Relaxed structures: TaPd2

Biaxial strain was applied to TaPd2 in the (001) plane. Positive strain is tensile. The atoms and the rest of the lattice relaxed, so that the only stress is the imposed one.

TaPd2 (Immm), +1.2% biaxial strain in the (001) plane, relaxed in r2SCAN (our DFT code):
{"group": "Immm", "cell": {"a": 2.908, "b": 3.887, "c": 8.358}, "sites": [["Pd", "4i", 0, 0, 0.3344], ["Ta", "2a", 0, 0, 0]]}

TaPd2 (Immm), +1.2% biaxial strain in the (001) plane, relaxed in PBEsol (our DFT code):
{"group": "Immm", "cell": {"a": 2.88, "b": 3.888, "c": 8.298}, "sites": [["Pd", "4i", 0, 0, 0.3342], ["Ta", "2a", 0, 0, 0]]}

TaPd2 (Immm), +1.2% biaxial strain in the (001) plane, relaxed in LDA (VASP):
{"group": "Immm", "cell": {"a": 2.851, "b": 3.881, "c": 8.232}, "sites": [["Pd", "4i", 0, 0, 0.3339], ["Ta", "2a", 0, 0, 0]]}

TaPd2 (Immm), +1.2% biaxial strain in the (001) plane, relaxed in optPBE-vdW (VASP):
{"group": "Immm", "cell": {"a": 2.936, "b": 3.936, "c": 8.431}, "sites": [["Pd", "4i", 0, 0, 0.3346], ["Ta", "2a", 0, 0, 0]]}

TaPd2 (Immm), +1.2% biaxial strain in the (001) plane, relaxed in HSE06 (our DFT code):
{"group": "Immm", "cell": {"a": 2.967, "b": 3.804, "c": 8.362}, "sites": [["Pd", "4i", 0, 0, 0.3352], ["Ta", "2a", 0, 0, 0]]}

TaPd2 (Immm), +2.4% biaxial strain in the (001) plane, relaxed in r2SCAN (our DFT code):
{"group": "Immm", "cell": {"a": 2.943, "b": 3.933, "c": 8.283}, "sites": [["Pd", "4i", 0, 0, 0.3338], ["Ta", "2a", 0, 0, 0]]}

TaPd2 (Immm), +2.4% biaxial strain in the (001) plane, relaxed in PBEsol (our DFT code):
{"group": "Immm", "cell": {"a": 2.914, "b": 3.934, "c": 8.227}, "sites": [["Pd", "4i", 0, 0, 0.3337], ["Ta", "2a", 0, 0, 0]]}

TaPd2 (Immm), +2.4% biaxial strain in the (001) plane, relaxed in LDA (VASP):
{"group": "Immm", "cell": {"a": 2.885, "b": 3.927, "c": 8.162}, "sites": [["Pd", "4i", 0, 0, 0.3334], ["Ta", "2a", 0, 0, 0]]}

TaPd2 (Immm), +2.4% biaxial strain in the (001) plane, relaxed in optPBE-vdW (VASP):
{"group": "Immm", "cell": {"a": 2.971, "b": 3.983, "c": 8.358}, "sites": [["Pd", "4i", 0, 0, 0.3341], ["Ta", "2a", 0, 0, 0]]}

TaPd2 (Immm), +2.4% biaxial strain in the (001) plane, relaxed in HSE06 (our DFT code):
{"group": "Immm", "cell": {"a": 3.002, "b": 3.849, "c": 8.286}, "sites": [["Pd", "4i", 0, 0, 0.3347], ["Ta", "2a", 0, 0, 0]]}

TaPd2 (Immm), +3.6% biaxial strain in the (001) plane, relaxed in r2SCAN (our DFT code):
{"group": "Immm", "cell": {"a": 2.977, "b": 3.979, "c": 8.215}, "sites": [["Pd", "4i", 0, 0, 0.3333], ["Ta", "2a", 0, 0, 0]]}

TaPd2 (Immm), +3.6% biaxial strain in the (001) plane, relaxed in PBEsol (our DFT code):
{"group": "Immm", "cell": {"a": 2.948, "b": 3.98, "c": 8.163}, "sites": [["Pd", "4i", 0, 0, 0.3332], ["Ta", "2a", 0, 0, 0]]}

TaPd2 (Immm), +3.6% biaxial strain in the (001) plane, relaxed in LDA (VASP):
{"group": "Immm", "cell": {"a": 2.919, "b": 3.973, "c": 8.099}, "sites": [["Pd", "4i", 0, 0, 0.333], ["Ta", "2a", 0, 0, 0]]}

TaPd2 (Immm), +3.6% biaxial strain in the (001) plane, relaxed in optPBE-vdW (VASP):
{"group": "Immm", "cell": {"a": 3.006, "b": 4.03, "c": 8.293}, "sites": [["Pd", "4i", 0, 0, 0.3336], ["Ta", "2a", 0, 0, 0]]}

TaPd2 (Immm), +3.6% biaxial strain in the (001) plane, relaxed in HSE06 (our DFT code):
{"group": "Immm", "cell": {"a": 3.037, "b": 3.894, "c": 8.217}, "sites": [["Pd", "4i", 0, 0, 0.3342], ["Ta", "2a", 0, 0, 0]]}

TaPd2 (Immm), +3.6% biaxial strain in the (001) plane, other dimensions held, relaxed in r2SCAN (our DFT code):
{"group": "Immm", "cell": {"a": 2.977, "b": 3.979, "c": 8.444}, "sites": [["Pd", "4i", 0, 0, 0.3346], ["Ta", "2a", 0, 0, 0]]}

TaPd2 (Immm), +3.6% biaxial strain in the (001) plane, other dimensions held, relaxed in PBEsol (our DFT code):
{"group": "Immm", "cell": {"a": 2.948, "b": 3.98, "c": 8.377}, "sites": [["Pd", "4i", 0, 0, 0.3343], ["Ta", "2a", 0, 0, 0]]}

TaPd2 (Immm), +3.6% biaxial strain in the (001) plane, other dimensions held, relaxed in LDA (VASP):
{"group": "Immm", "cell": {"a": 2.919, "b": 3.973, "c": 8.311}, "sites": [["Pd", "4i", 0, 0, 0.334], ["Ta", "2a", 0, 0, 0]]}

TaPd2 (Immm), +3.6% biaxial strain in the (001) plane, other dimensions held, relaxed in optPBE-vdW (VASP):
{"group": "Immm", "cell": {"a": 3.006, "b": 4.03, "c": 8.513}, "sites": [["Pd", "4i", 0, 0, 0.3348], ["Ta", "2a", 0, 0, 0]]}

TaPd2 (Immm), +3.6% biaxial strain in the (001) plane, other dimensions held, relaxed in HSE06 (our DFT code):
{"group": "Immm", "cell": {"a": 3.037, "b": 3.894, "c": 8.449}, "sites": [["Pd", "4i", 0, 0, 0.3356], ["Ta", "2a", 0, 0, 0]]}
